Relaxed structures: NiAg2Cu4

Biaxial strain was applied to NiAg2Cu4 in the (001) plane. Positive strain is tensile. The atoms and the rest of the lattice relaxed, so that the only stress is the imposed one.

NiAg2Cu4 (I4mm), -1.5% biaxial strain in the (001) plane, relaxed in PBEsol (Quantum ESPRESSO) (doubtful):
{"group": "I4mm", "cell": {"a": 2.72, "c": 23.962}, "sites": [["Ag", "2a", 0, 0, 0.1514], ["Ag", "2a", 0, 0, 0.5608], ["Cu", "2a", 0, 0, 0.295], ["Cu", "2a", 0, 0, 0.7301], ["Cu", "2a", 0, 0, 0.859], ["Cu", "2a", 0, 0, 0.9828], ["Ni", "2a", 0, 0, 0.4208]]}

NiAg2Cu4 (I4mm), -3% biaxial strain in the (001) plane, relaxed in PBEsol (Quantum ESPRESSO) (doubtful):
{"group": "I4mm", "cell": {"a": 2.679, "c": 24.597}, "sites": [["Ag", "2a", 0, 0, 0.151], ["Ag", "2a", 0, 0, 0.5612], ["Cu", "2a", 0, 0, 0.2945], ["Cu", "2a", 0, 0, 0.7293], ["Cu", "2a", 0, 0, 0.8591], ["Cu", "2a", 0, 0, 0.9836], ["Ni", "2a", 0, 0, 0.4213]]}

NiAg2Cu4 (I4mm), -4.5% biaxial strain in the (001) plane, relaxed in PBEsol (Quantum ESPRESSO) (doubtful):
{"group": "I4mm", "cell": {"a": 2.637, "c": 25.24}, "sites": [["Ag", "2a", 0, 0, 0.1506], ["Ag", "2a", 0, 0, 0.5616], ["Cu", "2a", 0, 0, 0.2941], ["Cu", "2a", 0, 0, 0.7286], ["Cu", "2a", 0, 0, 0.8591], ["Cu", "2a", 0, 0, 0.9842], ["Ni", "2a", 0, 0, 0.4216]]}

NiAg2Cu4 (I4mm), -4.5% biaxial strain in the (001) plane, other dimensions held, relaxed in PBEsol (Quantum ESPRESSO) (doubtful):
{"group": "I4mm", "cell": {"a": 2.637, "c": 23.25}, "sites": [["Ag", "2a", 0, 0, 0.1511], ["Ag", "2a", 0, 0, 0.5615], ["Cu", "2a", 0, 0, 0.2943], ["Cu", "2a", 0, 0, 0.7293], ["Cu", "2a", 0, 0, 0.8586], ["Cu", "2a", 0, 0, 0.984], ["Ni", "2a", 0, 0, 0.4213]]}
